Hf2Zr3NbN6 (P3m1)

The starting structure is that of ZrN (P6_3/mmc), with 1/6 of the Zr replaced by Nb and 1/3 of the Zr replaced by Hf in one ordered arrangement.

We optimised the atoms and lattice with plane-wave PBEsol, keeping the symmetry. For comparison we relaxed it with the machine-learned potential PET-OMat-S.

Computing times, on virtual CPUs of a shared Intel Xeon (Granite Rapids) server
Method | k-points | One run
PBEsol | 12×12×2 | 1.7 min on 1 CPU
r2SCAN | 12×12×2 | 63 s on 1 CPU
PET-OMat-S | n/a | under 1 s on 1 CPU
One run is the wall time to compute the 12-atom cell from scratch, at fixed geometry with those k-points, plus any analysis of its bands, orbitals and charges, which differs between methods.

The density of states is a broadened average over interpolated bands, and can be 20% or more from the value at the Fermi level itself. The k-mesh alone can make changes of about 3% in the density of states, so its trend here is hardly resolved.

data_Hf2Zr3NbN6
_symmetry_space_group_name_H-M 'P3m1'
_symmetry_Int_Tables_number 156
_cell_length_a 3.113
_cell_length_b 3.113
_cell_length_c 16.323
_cell_angle_alpha 90
_cell_angle_beta 90
_cell_angle_gamma 120
loop_
_atom_site_label
_atom_site_fract_x
_atom_site_fract_y
_atom_site_fract_z
N1 0.3333 0.6667 0.9975
N2 0.3333 0.6667 0.1642
N3 0.3333 0.6667 0.3327
N4 0.3333 0.6667 0.5017
N5 0.3333 0.6667 0.6661
N6 0.3333 0.6667 0.8377
Zr1 0 0 0.2489
Zr2 0.6667 0.3333 0.417
Zr3 0.6667 0.3333 0.7494
Nb1 0 0 0.917
Hf1 0.6667 0.3333 0.0837
Hf2 0 0 0.5842

At 0 K, PET-OMat-S finds no imaginary vibration in a supercell of 48 atoms.

Property | PBEsol | PET-OMat-S
Formation energy (eV/atom) | −1.765 | −1.645
Volume per atom (Å³) | 11.42 | 11.77
Bulk modulus (GPa) | n/a | 247
Density of states within 0.4 eV of E_F (states/eV per atom) | 0.29 | n/a

It has no band gap in PBEsol, and the states at the Fermi level are mainly Zr d and Hf d.